Computed properties of Hg3Zn2Te5 (Imm2)

This crystal was derived from Cd3Zn2Te5 (Imm2; itself made from CdTe by substitution) by replacing Cd by Hg.

How was it computed?
Structure relaxed by r2SCAN in the program VASP. Also run on that structure: the hybrid HSE06 (VASP). Relaxed separately: PBE (VASP) and the machine-learned potential MACE-MPA-0.

Computing times, on virtual CPUs of a shared server
Method | k-points | One run
r2SCAN (VASP) | 6×6×6 | not given
r2SCAN (GPAW) | 6×6×6 | 45 min on 8 CPUs
PBE (VASP) | 6×6×6 | not given
mBJ (VASP) | 6×6×6 | not given
HSE06 (VASP) | 3×3×3 | not given
MACE-MPA-0 | n/a | under 1 s on 1 CPU
One run is the wall time to compute the 10-atom cell from scratch, at fixed geometry with those k-points, plus any analysis of its bands, orbitals and charges, which differs between methods.

Spin-orbit coupling is left out of the properties listed below, though the crystal holds Hg and Te.

Where are the atoms?
The crystal is orthorhombic (Imm2). Its primitive cell in extended XYZ format, in Å:
10
Lattice="-4.5097 0 0 0 0 -6.3776 2.2549 -11.3197 -3.1888" pbc="T T T"
Zn 0 -6.719 -6.36
Zn -2.255 -4.601 -3.171
Hg -2.255 -8.889 -3.176
Hg -2.255 0 -3.207
Hg 0 -2.431 -6.365
Te -2.255 -2.403 -1.703
Te 0 -4.683 -4.638
Te -2.255 -6.637 -7.827
Te 0 -8.917 -4.892
Te 0 0 -4.899

Zn has 4 Te at 2.64 to 2.69 Å; Hg has 4 Te at 2.82 to 2.84 Å.

What does the calculation predict?
Property | r2SCAN | HSE06 | PBE | MACE-MPA-0
Band gap (eV) | 0.20 | 0.57 | 0.00 | n/a
Formation energy (eV/atom) | −0.332 | n/a | −0.272 | −0.301
Volume per atom (Å³) | 32.56 | n/a | 33.72 | 33.95
Bulk modulus (GPa) | n/a | n/a | n/a | 37

The r2SCAN gap is so narrow that the bands may be crossed or inverted. In GPAW, r2SCAN gives a band gap of 0.29 eV.

What is known of its stability?
At 0 K, MACE-MPA-0 finds no imaginary vibration in a supercell of 40 atoms.